Relaxed structures: Ag2CuAlTe4

In Ag2CuAlTe4, a fraction x of the Cu atoms was replaced by Ni. Every composition used one cell of 16 atoms with 2 of these sites, and the atoms and the lattice relaxed.

Ag2CuAlTe4 (C2), relaxed in PBEsol (VASP) (doubtful: the differences between the cells may be largely numerical noise or rounding):
{"group": "C2", "cell": {"a": 8.641, "b": 12.105, "c": 6.122, "beta": 134.88}, "sites": [["Ag", "2a", 0, 0.9996, 0], ["Ag", "2b", 0, 0.2497, 0.5], ["Al", "2b", 0, 0.7498, 0.5], ["Cu", "2a", 0, 0.4996, 0], ["Te", "4c", 0.2318, 0.6217, 0.9897], ["Te", "4c", 0.2424, 0.3789, 0.4741]]}

Ag2NiAlTe4 (C2), relaxed in PBEsol (VASP) (doubtful: the differences between the cells may be largely numerical noise or rounding):
{"group": "C2", "cell": {"a": 8.589, "b": 12.042, "c": 6.075, "beta": 134.92}, "sites": [["Ag", "2a", 0, 0.9999, 0], ["Ag", "2b", 0, 0.7498, 0.5], ["Al", "2b", 0, 0.2501, 0.5], ["Ni", "2a", 0, 0.5, 0], ["Te", "4c", 0.2254, 0.3812, 0.4607], ["Te", "4c", 0.2356, 0.6189, 0.0104]]}
